Crystal record: TiMoCo (Ima2)

The starting structure is that of Ta2Si (I4/mcm), with Ta replaced by equal parts of Ti and Mo and Si replaced by Co in one ordered arrangement.

The DFT code relaxed the cell in PBEsol, with the DFT code's soft PAW datasets, plane waves to 420 eV, Gaussian smearing of 0.1 eV. A copy was also relaxed with the machine-learned potential MACE-MPA-0.

Computing times, on virtual CPUs of a shared Intel Xeon (Granite Rapids) server
Method | k-points | One run
PBEsol | 10×10×10 | 1.8 min on 2 CPUs
r2SCAN | 10×10×10 | 3.7 min on 1 CPU
MACE-MPA-0 | n/a | under 1 s on 1 CPU
One run is the wall time to compute the 6-atom cell from scratch, at fixed geometry with those k-points, plus any analysis of its bands, orbitals and charges, which differs between methods.

The density of states is a broadened average over interpolated bands, and can be 20% or more from the value at the Fermi level itself. The properties listed below are for a state with no moment on Co.

Orthorhombic, Ima2 (No. 46), with a = 4.797 Å, b = 5.843 Å, c = 5.874 Å
Ti 4b (1/4, 0.341, 0.410)
Co 4a (0, 0, 0.249)
Mo 4b (1/4, 0.658, 0.091)

Property | PBEsol | MACE-MPA-0
Formation energy (eV/atom) | −0.192 | −0.180
Volume per atom (Å³) | 13.72 | 14.11
Bulk modulus (GPa) | n/a | 192
Density of states at E_F (states/eV per atom) | 1.03 | n/a
Highest phonon at Γ (cm⁻¹) | 353 | 254

It has no band gap in PBEsol, and the states at the Fermi level are mainly Mo d, Ti d and Co d.

At 0 K, PBEsol finds no imaginary vibration at the zone centre.